Tetragonal FeZnTe2 from first principles

FeZnTe2 was modelled from MnZnTe2 (P-4m2) by replacing Mn by Fe.

How was it computed?
The DFT code relaxed the cell in PBEsol, with the DFT code's soft PAW datasets, plane waves to 420 eV, Gaussian smearing of 0.1 eV. That geometry also served for r2SCAN. A copy was also relaxed with the machine-learned potential MACE-MPA-0.

Computing times, on virtual CPUs of a shared Intel Xeon (Granite Rapids) server
Method | k-points | One run
PBEsol | 7×7×7 | 2.7 min on 4 CPUs
r2SCAN | 7×7×7 | 3.1 min on 4 CPUs
MACE-MPA-0 | n/a | under 1 s on 1 CPU
One run is the wall time to compute the 8-atom cell from scratch, at fixed geometry with those k-points, plus any analysis of its bands, orbitals and charges, which differs between methods.

The density of states is a broadened average over interpolated bands, and can be 20% or more from the value at the Fermi level itself. The orbitals' densities at the program's own Fermi level add up to more than the PBEsol density of states. Two such values in three are over 10% too low, and some by half. Spin-orbit coupling is left out of the properties listed below, though the crystal holds Te. Bulk FeZnTe2 was computed with one antiparallel order, which can lower its symmetry. At its relaxed geometry under PBEsol, the parallel order ends about 240 meV per magnetic atom higher, and no other order was tried.

Where are the atoms?
The crystal is tetragonal (P-4m2). Its 8-atom cell in POSCAR format:
FeZnTe2
1.0
-4.2242 -4.2242 0
-4.2242 4.2242 0
-4.2242 0 -5.9559
Fe Zn Te
2 2 4
Direct
0 0 0
0.5 0.5 0
0.75 0.25 0.5
0.25 0.75 0.5
0.8689 0.3689 0.7623
0.1311 0.1311 0.2377
0.3689 0.8689 0.7623
0.6311 0.6311 0.2377

What does the calculation predict?
Property | Method and value
Band gap (eV) | PBEsol gives 0.00, r2SCAN gives 0.16
Formation energy (eV/atom) | PBEsol gives −0.018, MACE-MPA-0 gives −0.101
Volume per atom (Å³) | PBEsol gives 26.57, MACE-MPA-0 gives 28.94
Bulk modulus (GPa) | MACE-MPA-0 gives 47
Density of states within 0.4 eV of E_F (states/eV per atom) | PBEsol gives 0.70

It has no band gap in PBEsol, and the states at the Fermi level are mainly Fe d.

What is known of its stability?
At 0 K, MACE-MPA-0 finds no imaginary vibration in a supercell of 64 atoms.